Relaxed structures: Pt5RuGe2Si

Biaxial strain was applied to Pt5RuGe2Si in the (100) plane. Positive strain is tensile. Indices refer to the conventional cell of the ordered crystal (Pm). The atoms and the rest of the lattice relaxed, so that the only stress is the imposed one.

Pt5RuGe2Si (Pm), -2% biaxial strain in the (100) plane, relaxed in PBE (Quantum ESPRESSO):
{"group": "Pm", "cell": {"a": 6.338, "b": 3.68, "c": 6.561, "beta": 115.9}, "sites": [["Ge", "1a", 0.6724, 0, 0.3312], ["Ge", "1b", 0, 0.5, 0.9998], ["Pt", "1a", 0.0079, 0, 0.7189], ["Pt", "1a", 0.276, 0, 0.2914], ["Pt", "1b", 0.3802, 0.5, 0.9717], ["Pt", "1b", 0.5889, 0.5, 0.6245], ["Pt", "1b", 0.9713, 0.5, 0.3785], ["Ru", "1a", 0.7419, 0, 0.9982], ["Si", "1a", 0.3614, 0, 0.6857]]}

Pt5RuGe2Si (Pm), -1% biaxial strain in the (100) plane, relaxed in PBE (Quantum ESPRESSO):
{"group": "Pm", "cell": {"a": 6.403, "b": 3.718, "c": 6.474, "beta": 116.01}, "sites": [["Ge", "1a", 0.6703, 0, 0.3326], ["Ge", "1b", 0.9992, 0.5, 0.9975], ["Pt", "1a", 0.0125, 0, 0.7206], ["Pt", "1a", 0.2748, 0, 0.2902], ["Pt", "1b", 0.3824, 0.5, 0.9721], ["Pt", "1b", 0.5872, 0.5, 0.6242], ["Pt", "1b", 0.9662, 0.5, 0.3762], ["Ru", "1a", 0.7438, 0, 0.9977], ["Si", "1a", 0.3637, 0, 0.6888]]}

Pt5RuGe2Si (Pm), +1% biaxial strain in the (100) plane, relaxed in PBE (Quantum ESPRESSO):
{"group": "Pm", "cell": {"a": 6.324, "b": 3.793, "c": 6.532, "beta": 116.87}, "sites": [["Ge", "1a", 0.3369, 0, 0.6696], ["Ge", "1b", 0.9932, 0.5, 0.9955], ["Pt", "1a", 0.2822, 0, 0.2734], ["Pt", "1a", 0.7288, 0, 0.0224], ["Pt", "1b", 0.3762, 0.5, 0.9613], ["Pt", "1b", 0.6222, 0.5, 0.5788], ["Pt", "1b", 0.9736, 0.5, 0.3897], ["Ru", "1a", 0.9969, 0, 0.7455], ["Si", "1a", 0.6901, 0, 0.3638]]}

Pt5RuGe2Si (Pm), +2% biaxial strain in the (100) plane, relaxed in PBE (Quantum ESPRESSO):
{"group": "Pm", "cell": {"a": 6.261, "b": 3.83, "c": 6.597, "beta": 117.46}, "sites": [["Ge", "1a", 0.3395, 0, 0.6703], ["Ge", "1b", 0.9919, 0.5, 0.9927], ["Pt", "1a", 0.2769, 0, 0.2738], ["Pt", "1a", 0.7347, 0, 0.0284], ["Pt", "1b", 0.3773, 0.5, 0.9573], ["Pt", "1b", 0.6205, 0.5, 0.5736], ["Pt", "1b", 0.9736, 0.5, 0.3947], ["Ru", "1a", 0.9964, 0, 0.7461], ["Si", "1a", 0.6894, 0, 0.3631]]}

Pt5RuGe2Si (Pm), +2% biaxial strain in the (100) plane, other dimensions held, relaxed in PBE (Quantum ESPRESSO):
{"group": "Pm", "cell": {"a": 6.421, "b": 3.83, "c": 6.597, "beta": 116.82}, "sites": [["Ge", "1a", 0.3353, 0, 0.6722], ["Ge", "1b", 0.9922, 0.5, 0.9952], ["Pt", "1a", 0.2878, 0, 0.2805], ["Pt", "1a", 0.7244, 0, 0.0227], ["Pt", "1b", 0.3709, 0.5, 0.9563], ["Pt", "1b", 0.6282, 0.5, 0.5746], ["Pt", "1b", 0.9715, 0.5, 0.3849], ["Ru", "1a", 0.9968, 0, 0.7473], ["Si", "1a", 0.6929, 0, 0.3663]]}
